Relaxed structures: NbSe2

In NbSe2, one Se atom in 16 was replaced by O, Br or Te. All runs used one cell of 24 atoms, in which the atoms and the lattice relaxed.

O substituting for Se in NbSe2 (P63/mmc), 1 in 16, relaxed in rVV10:
{"group": "P3m1", "cell": {"a": 6.946, "c": 13.028}, "sites": [["Nb", "1a", 0, 0, 0.2494], ["Nb", "1c", "2/3", "1/3", 0.7452], ["Nb", "3d", 0.1539, 0.3077, 0.7439], ["Nb", "3d", 0.5003, 0.0006, 0.2498], ["O", "1a", 0, 0, 0.6697], ["Se", "1a", 0, 0, 0.8918], ["Se", "1c", "2/3", "1/3", 0.1183], ["Se", "1c", "2/3", "1/3", 0.3808], ["Se", "3d", 0.0033, 0.5017, 0.616], ["Se", "3d", 0.0045, 0.5023, 0.8724], ["Se", "3d", 0.1664, 0.3329, 0.3807], ["Se", "3d", 0.1671, 0.3342, 0.1189]]}

O substituting for Se in NbSe2 (P63/mmc), 1 in 16, relaxed in r2SCAN+D3(BJ)-ATM:
{"group": "P3m1", "cell": {"a": 6.869, "c": 13.05}, "sites": [["Nb", "1a", 0, 0, 0.2494], ["Nb", "1c", "2/3", "1/3", 0.7448], ["Nb", "3d", 0.0121, 0.506, 0.2501], ["Nb", "3d", 0.1533, 0.3067, 0.7442], ["O", "1a", 0, 0, 0.6704], ["Se", "1a", 0, 0, 0.889], ["Se", "1c", "2/3", "1/3", 0.1259], ["Se", "1c", "2/3", "1/3", 0.3742], ["Se", "3d", 0.004, 0.502, 0.6186], ["Se", "3d", 0.0046, 0.5023, 0.8694], ["Se", "3d", 0.1653, 0.3305, 0.3792], ["Se", "3d", 0.166, 0.3319, 0.1206]]}

O substituting for Se in NbSe2 (P63/mmc), 1 in 16, relaxed in HSE06+D3(BJ):
{"group": "P3m1", "cell": {"a": 6.74, "c": 12.396}, "sites": [["Nb", "1a", 0, 0, 0.2496], ["Nb", "1c", "2/3", "1/3", 0.7449], ["Nb", "3d", 0.0148, 0.5074, 0.25], ["Nb", "3d", 0.1532, 0.3064, 0.7438], ["O", "1a", 0, 0, 0.6644], ["Se", "1a", 0, 0, 0.8943], ["Se", "1c", "2/3", "1/3", 0.1208], ["Se", "1c", "2/3", "1/3", 0.3791], ["Se", "3d", 0.004, 0.502, 0.6126], ["Se", "3d", 0.0052, 0.5026, 0.8756], ["Se", "3d", 0.1646, 0.3293, 0.3864], ["Se", "3d", 0.1655, 0.331, 0.1138]]}

Br substituting for Se in NbSe2 (P63/mmc), 1 in 16, relaxed in r2SCAN+D3(BJ):
{"group": "P3m1", "cell": {"a": 6.916, "c": 12.951}, "sites": [["Br", "1a", 0, 0, 0.6196], ["Nb", "1a", 0, 0, 0.2496], ["Nb", "1c", "2/3", "1/3", 0.7525], ["Nb", "3d", 0.1765, 0.3529, 0.7516], ["Nb", "3d", 0.5065, 0.013, 0.2493], ["Se", "1a", 0, 0, 0.8712], ["Se", "1c", "2/3", "1/3", 0.1165], ["Se", "1c", "2/3", "1/3", 0.3823], ["Se", "3d", 0.1675, 0.335, 0.1228], ["Se", "3d", 0.1678, 0.3356, 0.3759], ["Se", "3d", 0.5003, 0.0007, 0.8816], ["Se", "3d", 0.5012, 0.0024, 0.6214]]}

Br substituting for Se in NbSe2 (P63/mmc), 1 in 16, relaxed in rVV10:
{"group": "P3m1", "cell": {"a": 7.006, "c": 13.07}, "sites": [["Br", "1a", 0, 0, 0.6187], ["Nb", "1a", 0, 0, 0.2499], ["Nb", "1c", "2/3", "1/3", 0.7524], ["Nb", "3d", 0.1768, 0.3535, 0.7516], ["Nb", "3d", 0.5007, 0.0015, 0.2494], ["Se", "1a", 0, 0, 0.872], ["Se", "1c", "2/3", "1/3", 0.1192], ["Se", "1c", "2/3", "1/3", 0.3796], ["Se", "3d", 0.1666, 0.3331, 0.1199], ["Se", "3d", 0.1671, 0.3341, 0.3789], ["Se", "3d", 0.5005, 0.0009, 0.883], ["Se", "3d", 0.5013, 0.0025, 0.6199]]}

Br substituting for Se in NbSe2 (P63/mmc), 1 in 16, relaxed in r2SCAN+D3(BJ)-ATM:
{"group": "P3m1", "cell": {"a": 6.928, "c": 13.063}, "sites": [["Br", "1a", 0, 0, 0.6206], ["Nb", "1a", 0, 0, 0.2495], ["Nb", "1c", "2/3", "1/3", 0.7526], ["Nb", "3d", 0.1765, 0.353, 0.7517], ["Nb", "3d", 0.5065, 0.0131, 0.2493], ["Se", "1a", 0, 0, 0.8701], ["Se", "1c", "2/3", "1/3", 0.1176], ["Se", "1c", "2/3", "1/3", 0.3811], ["Se", "3d", 0.1675, 0.335, 0.1239], ["Se", "3d", 0.1678, 0.3355, 0.3747], ["Se", "3d", 0.5003, 0.0006, 0.8806], ["Se", "3d", 0.5012, 0.0025, 0.6227]]}

Br substituting for Se in NbSe2 (P63/mmc), 1 in 16, relaxed in HSE06+D3(BJ):
{"group": "P3m1", "cell": {"a": 6.784, "c": 12.46}, "sites": [["Br", "1a", 0, 0, 0.6169], ["Nb", "1a", 0, 0, 0.2496], ["Nb", "1c", "2/3", "1/3", 0.752], ["Nb", "3d", 0.1765, 0.3531, 0.7519], ["Nb", "3d", 0.5075, 0.0149, 0.2493], ["Se", "1a", 0, 0, 0.8767], ["Se", "1c", "2/3", "1/3", 0.1106], ["Se", "1c", "2/3", "1/3", 0.3881], ["Se", "3d", 0.1678, 0.3356, 0.1183], ["Se", "3d", 0.1682, 0.3364, 0.3801], ["Se", "3d", 0.5007, 0.0013, 0.8865], ["Se", "3d", 0.5011, 0.0021, 0.616]]}

Te substituting for Se in NbSe2 (P63/mmc), 1 in 16, relaxed in r2SCAN+D3(BJ):
{"group": "P3m1", "cell": {"a": 6.959, "c": 12.944}, "sites": [["Nb", "1a", 0, 0, 0.248], ["Nb", "1c", "2/3", "1/3", 0.7539], ["Nb", "3d", 0.1761, 0.3522, 0.7538], ["Nb", "3d", 0.5066, 0.0133, 0.2485], ["Se", "1a", 0, 0, 0.8721], ["Se", "1c", "2/3", "1/3", 0.1162], ["Se", "1c", "2/3", "1/3", 0.3813], ["Se", "3d", 0.1676, 0.3353, 0.3743], ["Se", "3d", 0.1677, 0.3354, 0.1222], ["Se", "3d", 0.5012, 0.0024, 0.6237], ["Se", "3d", 0.5021, 0.0042, 0.8831], ["Te", "1a", 0, 0, 0.6115]]}

Te substituting for Se in NbSe2 (P63/mmc), 1 in 16, relaxed in r2SCAN+D3(BJ)-ATM:
{"group": "P3m1", "cell": {"a": 6.969, "c": 13.088}, "sites": [["Nb", "1a", 0, 0, 0.2482], ["Nb", "1c", "2/3", "1/3", 0.7541], ["Nb", "3d", 0.1762, 0.3523, 0.7538], ["Nb", "3d", 0.5065, 0.013, 0.2485], ["Se", "1a", 0, 0, 0.8707], ["Se", "1c", "2/3", "1/3", 0.1176], ["Se", "1c", "2/3", "1/3", 0.3796], ["Se", "3d", 0.1676, 0.3352, 0.1235], ["Se", "3d", 0.1676, 0.3353, 0.373], ["Se", "3d", 0.5013, 0.0025, 0.6252], ["Se", "3d", 0.5022, 0.0043, 0.8817], ["Te", "1a", 0, 0, 0.6128]]}

Te substituting for Se in NbSe2 (P63/mmc), 1 in 16, relaxed in HSE06+D3(BJ):
{"group": "P3m1", "cell": {"a": 6.825, "c": 12.419}, "sites": [["Nb", "1a", 0, 0, 0.2477], ["Nb", "1c", "2/3", "1/3", 0.7535], ["Nb", "3d", 0.1766, 0.3532, 0.7534], ["Nb", "3d", 0.5077, 0.0154, 0.249], ["Se", "1a", 0, 0, 0.8766], ["Se", "1c", "2/3", "1/3", 0.1106], ["Se", "1c", "2/3", "1/3", 0.3878], ["Se", "3d", 0.1677, 0.3354, 0.3793], ["Se", "3d", 0.1681, 0.3362, 0.1179], ["Se", "3d", 0.5013, 0.0026, 0.6177], ["Se", "3d", 0.5024, 0.0049, 0.8883], ["Te", "1a", 0, 0, 0.6072]]}
